Computed properties of Pt2NiSi4 (R-3m)

The starting structure is a calculated one from the Alexandria database (agm002318589).

Structure relaxed by r2SCAN in our DFT code. Also run on that structure: the hybrid HISS (our DFT code). Relaxed separately: PBEsol (our DFT code) and the machine-learned potential SevenNet-0.

Computing times, on virtual CPUs of a shared AMD EPYC server
Method | k-points | One run
r2SCAN (our DFT code) | 12×12×12 | 87 s on 1 CPU
r2SCAN (VASP) | 12×12×12 | not given
PBEsol (our DFT code) | 12×12×12 | 58 s on 1 CPU
rMS-RPBEl (VASP) | 12×12×12 | not given
r2SCAN (our DFT code, second run) | 12×12×12 | 61 s on 1 CPU
HSE06 (our DFT code) | 11×11×11 | 39 s on 16 CPUs
HISS (our DFT code) | 11×11×11 | 54 s on 16 CPUs
SevenNet-0 | n/a | under 1 s on 1 CPU
One run is the wall time to compute the 7-atom cell from scratch, at fixed geometry with those k-points, plus any analysis of its bands, orbitals and charges, which differs between methods.

The properties listed below are for a state with no moment on Ni. HISS tends to make a metal's bands too wide and its moments too large, so a GGA is often nearer to measurement. HISS is a doubly range-separated hybrid on PBE, with exact exchange only at middle range. The density of states is a broadened average over interpolated bands, and can be 20% or more from the value at the Fermi level itself.

data_Pt2NiSi4
_symmetry_space_group_name_H-M 'R-3m'
_symmetry_Int_Tables_number 166
_cell_length_a 3.779
_cell_length_b 3.779
_cell_length_c 25.301
_cell_angle_alpha 90
_cell_angle_beta 90
_cell_angle_gamma 120
loop_
_atom_site_label
_atom_site_fract_x
_atom_site_fract_y
_atom_site_fract_z
Si1 0 0 0.1964
Si2 0 0 0.3705
Ni1 0 0 0
Pt1 0 0 0.0992

At 0 K, PBEsol finds no imaginary vibration at the zone centre, though SevenNet-0 finds it unstable, with imaginary vibration at the zone centre (down to 35i cm⁻¹).

Property | Method and value
Formation energy (eV/atom) | r2SCAN gives −0.471, PBEsol gives −0.534, SevenNet-0 gives −0.528
Volume per atom (Å³) | r2SCAN gives 14.90, PBEsol gives 14.80, SevenNet-0 gives 15.05
Bulk modulus (GPa) | PBEsol gives 177
Density of states at E_F (states/eV per atom) | r2SCAN gives 0.32, PBEsol gives 0.34, HISS gives 0.25
Shear modulus (GPa) | PBEsol gives 44
Debye temperature from elasticity (K) | PBEsol gives 304
Highest phonon at Γ (cm⁻¹) | PBEsol gives 371, SevenNet-0 gives 347

It has no band gap in r2SCAN. It has none in HSE06 or HISS either.